Computed properties of GaBNAs (Amm2)

This crystal was modelled from AlBNAs (Pm; itself made from BN by substitution) by replacing Al by Ga.

r2SCAN+D3(BJ): meta-GGA DFT (VASP), gave the structure
HSE06+D3(BJ): hybrid DFT (VASP), at the r2SCAN+D3(BJ) geometry

Computing times, on virtual CPUs of a shared Intel Xeon server
Method | k-points | One run
r2SCAN+D3(BJ) (VASP) | 8×9×8 | 1.7 min on 1 CPU
r2SCAN+rVV10 (VASP) | 8×9×8 | 2.9 min on 1 CPU
sX-LDA (VASP) | 4×5×4 | 4.8 min on 2 CPUs
HSE06+D3(BJ) (VASP) | 4×5×4 | 3.6 min on 2 CPUs
RPA@r2SCAN (VASP) | n/a | 34 min on 8 CPUs
One run is the wall time to compute the 4-atom cell from scratch, at fixed geometry with those k-points, plus any analysis of its bands, orbitals and charges, which differs between methods. The RPA's time for a cell covers about twenty starts of its program, on the primitive cell and several k-meshes, which count as one run.

A mobility here is the drift mobility that phonons alone allow, with no impurities, defects or alloy disorder; a Hall mobility can be 0.6 to 2 times that. It is from the Boltzmann equation at the r2SCAN+D3(BJ) geometry, with bands fitted to a separate HSE06 run and spin–orbit coupling added. The phonons and couplings are PBEsol's, as the program for them takes no meta-GGA. The phonons are adjusted to match the speeds of sound and zone-centre vibrations of r2SCAN+D3(BJ) (VASP), and PBEsol's permittivity is lowered by a rule tuned to measured ones. In tests with r2SCAN the mobility was 0.7 to 1.2 times the highest measured one for the purest crystals (Si, Ge, GaAs and InP). Across 33 crystals this ratio was typically 1.3, as it was with PBEsol, and between 0.8 and 5 in four cases out of five. A change of under about 10% can be numerical.

Method | Band gap (eV) | Formation energy (eV/atom) | Volume per atom (Å³) | Electron mobility at 300 K (mean over directions), in cm²/(V s)
r2SCAN+D3(BJ) | 1.76 | −0.351 | 16.30 | 78
HSE06+D3(BJ) | 2.37 | n/a | n/a | n/a

In r2SCAN+D3(BJ) the valence edge is mainly As p and N p.

At 0 K, r2SCAN+D3(BJ) finds no imaginary vibration at the zone centre, though the machine-learned potential PET-OMat-S+D3(BJ) finds a vibration that is very soft or unstable. The RPA's numerical error is about 5 meV per atom in a crystal with a clear gap and 15 in one without, or at times three times that, so it doesn't resolve smaller differences. In RPA@r2SCAN (VASP), at the r2SCAN+D3(BJ) geometry, this crystal's formation energy from the elements is −0.300 eV/atom.

The crystal is orthorhombic (Amm2). Its primitive cell in POSCAR format:
GaBNAs
1.0
3.9549 0 -0.0744
0 3.3147 0
-1.8839 0 5.0104
B N Ga As
1 1 1 1
Direct
0.9345 0 0.038
0.0724 0 0.3138
0.1706 0.5 0.5101
0.817 0.5 0.803